Relaxed structures: C14H24N2NiO15P4

Hydrostatic pressure was applied to C14H24N2NiO15P4. The atoms and the lattice relaxed at each pressure.

C14H24N2NiO15P4 (C2/c), at 2 GPa, spin-polarized, relaxed in rVV10 (doubtful):
{"group": "C2/c", "cell": {"a": 18.656, "b": 17.38, "c": 6.964, "beta": 111.81}, "sites": [["C", "8f", 0.0409, 0.0337, 0.7637], ["C", "8f", 0.0843, 0.0336, 0.292], ["C", "8f", 0.1115, 0.3354, 0.1363], ["C", "8f", 0.1469, 0.1089, 0.7869], ["C", "8f", 0.1622, 0.0283, 0.3232], ["C", "8f", 0.165, 0.3813, 0.3203], ["C", "8f", 0.1939, 0.0439, 0.822], ["H", "8f", 0.0043, 0.3353, 0.5349], ["H", "8f", 0.0095, 0.4511, 0.1532], ["H", "8f", 0.0575, 0.089, 0.2915], ["H", "8f", 0.0583, 0.2235, 0.4389], ["H", "8f", 0.0752, 0.4569, 0.8113], ["H", "8f", 0.1437, 0.3772, 0.4474], ["H", "8f", 0.1666, 0.4423, 0.2815], ["H", "8f", 0.1687, 0.1662, 0.7785], ["H", "8f", 0.1967, 0.0803, 0.3446], ["H", "8f", 0.2235, 0.3573, 0.3754], ["H", "8f", 0.2454, 0.4503, 0.1507], ["H", "8f", 0.2488, 0.1899, 0.1378], ["N", "8f", 0.0722, 0.1041, 0.761], ["Ni", "4e", 0, 0.1933, 0.75], ["O", "4e", 0, 0.4887, 0.25], ["O", "8f", 0.0342, 0.3671, 0.0762], ["O", "8f", 0.035, 0.1979, 0.0649], ["O", "8f", 0.0715, 0.2911, 0.7364], ["O", "8f", 0.1113, 0.2296, 0.4374], ["O", "8f", 0.125, 0.4291, 0.8278], ["O", "8f", 0.1881, 0.197, 0.2203], ["O", "8f", 0.2166, 0.3187, 0.9496], ["P", "8f", 0.1126, 0.2321, 0.2099], ["P", "8f", 0.1316, 0.3411, 0.8955]]}

C14H24N2NiO15P4 (C2/c), at 2 GPa, spin-polarized, relaxed in r2SCAN+rVV10:
{"group": "C2/c", "cell": {"a": 18.465, "b": 17.147, "c": 6.912, "beta": 110.76}, "sites": [["C", "8f", 0.0414, 0.0341, 0.7676], ["C", "8f", 0.085, 0.0338, 0.3058], ["C", "8f", 0.1096, 0.3346, 0.1298], ["C", "8f", 0.1481, 0.1093, 0.7954], ["C", "8f", 0.1627, 0.3812, 0.3108], ["C", "8f", 0.1635, 0.0285, 0.343], ["C", "8f", 0.1954, 0.044, 0.8386], ["H", "8f", 0.005, 0.3339, 0.5371], ["H", "8f", 0.009, 0.4511, 0.1523], ["H", "8f", 0.0577, 0.2224, 0.4373], ["H", "8f", 0.058, 0.0892, 0.3106], ["H", "8f", 0.0736, 0.4553, 0.8067], ["H", "8f", 0.1415, 0.3774, 0.4394], ["H", "8f", 0.1645, 0.4425, 0.271], ["H", "8f", 0.1702, 0.1669, 0.7862], ["H", "8f", 0.1985, 0.0807, 0.3722], ["H", "8f", 0.221, 0.3568, 0.3621], ["H", "8f", 0.2434, 0.4501, 0.1294], ["H", "8f", 0.246, 0.1902, 0.1374], ["N", "8f", 0.0728, 0.1046, 0.7629], ["Ni", "4e", 0, 0.194, 0.75], ["O", "4e", 0, 0.4888, 0.25], ["O", "8f", 0.0326, 0.3663, 0.0711], ["O", "8f", 0.0341, 0.1974, 0.0625], ["O", "8f", 0.0714, 0.2885, 0.7371], ["O", "8f", 0.11, 0.2286, 0.4305], ["O", "8f", 0.1228, 0.4271, 0.8208], ["O", "8f", 0.1853, 0.1962, 0.2095], ["O", "8f", 0.2147, 0.3176, 0.9409], ["P", "8f", 0.1106, 0.2313, 0.2041], ["P", "8f", 0.1307, 0.3395, 0.8908]]}

C14H24N2NiO15P4 (C2/c), at 4 GPa, spin-polarized, relaxed in rVV10:
{"group": "C2/c", "cell": {"a": 18.242, "b": 17.232, "c": 6.795, "beta": 110.65}, "sites": [["C", "8f", 0.0409, 0.0321, 0.3201], ["C", "8f", 0.0842, 0.0358, 0.8838], ["C", "8f", 0.1134, 0.338, 0.083], ["C", "8f", 0.1475, 0.108, 0.5109], ["C", "8f", 0.1625, 0.0304, 0.012], ["C", "8f", 0.1674, 0.3842, 0.0002], ["C", "8f", 0.1946, 0.0424, 0.5738], ["H", "8f", 0.0042, 0.3364, 0.4713], ["H", "8f", 0.0092, 0.4512, 0.8678], ["H", "8f", 0.0569, 0.0917, 0.8327], ["H", "8f", 0.0618, 0.2263, 0.6713], ["H", "8f", 0.075, 0.4587, 0.3408], ["H", "8f", 0.1456, 0.3805, 0.8278], ["H", "8f", 0.1694, 0.4456, 0.0437], ["H", "8f", 0.1694, 0.1657, 0.5623], ["H", "8f", 0.1969, 0.0828, 0.0641], ["H", "8f", 0.2265, 0.3595, 0.0588], ["H", "8f", 0.2442, 0.452, 0.3301], ["H", "8f", 0.2483, 0.1914, 0.3549], ["N", "8f", 0.0724, 0.1031, 0.3847], ["Ni", "4e", 0, 0.1927, 0.25], ["O", "4e", 0, 0.4895, 0.75], ["O", "8f", 0.0348, 0.3689, 0.9913], ["O", "8f", 0.0366, 0.1989, 0.0017], ["O", "8f", 0.0704, 0.2917, 0.4041], ["O", "8f", 0.1155, 0.2314, 0.7775], ["O", "8f", 0.1253, 0.4306, 0.4275], ["O", "8f", 0.1921, 0.1997, 0.1513], ["O", "8f", 0.2179, 0.319, 0.4852], ["P", "8f", 0.1153, 0.2342, 0.0111], ["P", "8f", 0.1326, 0.3426, 0.368]]}

C14H24N2NiO15P4 (C2/c), at 4 GPa, spin-polarized, relaxed in r2SCAN+rVV10:
{"group": "C2/c", "cell": {"a": 18.23, "b": 17.018, "c": 6.701, "beta": 110.53}, "sites": [["C", "8f", 0.0412, 0.033, 0.317], ["C", "8f", 0.0845, 0.0355, 0.874], ["C", "8f", 0.1134, 0.3373, 0.0875], ["C", "8f", 0.1484, 0.1091, 0.4986], ["C", "8f", 0.1631, 0.0301, 0.9952], ["C", "8f", 0.1686, 0.3841, 0.0099], ["C", "8f", 0.1957, 0.0432, 0.555], ["H", "8f", 0.0029, 0.3356, 0.4704], ["H", "8f", 0.0099, 0.4512, 0.8685], ["H", "8f", 0.0571, 0.0917, 0.8221], ["H", "8f", 0.0661, 0.2277, 0.672], ["H", "8f", 0.0734, 0.4574, 0.3411], ["H", "8f", 0.149, 0.3807, 0.8363], ["H", "8f", 0.1702, 0.4457, 0.0548], ["H", "8f", 0.1707, 0.1672, 0.5484], ["H", "8f", 0.1978, 0.0827, 0.0435], ["H", "8f", 0.2272, 0.3589, 0.0743], ["H", "8f", 0.2428, 0.4511, 0.3557], ["H", "8f", 0.2462, 0.1922, 0.3457], ["N", "8f", 0.0728, 0.1042, 0.3811], ["Ni", "4e", 0, 0.1938, 0.25], ["O", "4e", 0, 0.4895, 0.75], ["O", "8f", 0.0358, 0.3686, 0.9939], ["O", "8f", 0.0373, 0.199, 0.0019], ["O", "8f", 0.0692, 0.2898, 0.4043], ["O", "8f", 0.1182, 0.2307, 0.7827], ["O", "8f", 0.1224, 0.4288, 0.4305], ["O", "8f", 0.1906, 0.1989, 0.1565], ["O", "8f", 0.2148, 0.3175, 0.493], ["P", "8f", 0.1151, 0.2338, 0.0136], ["P", "8f", 0.1315, 0.3411, 0.3727]]}
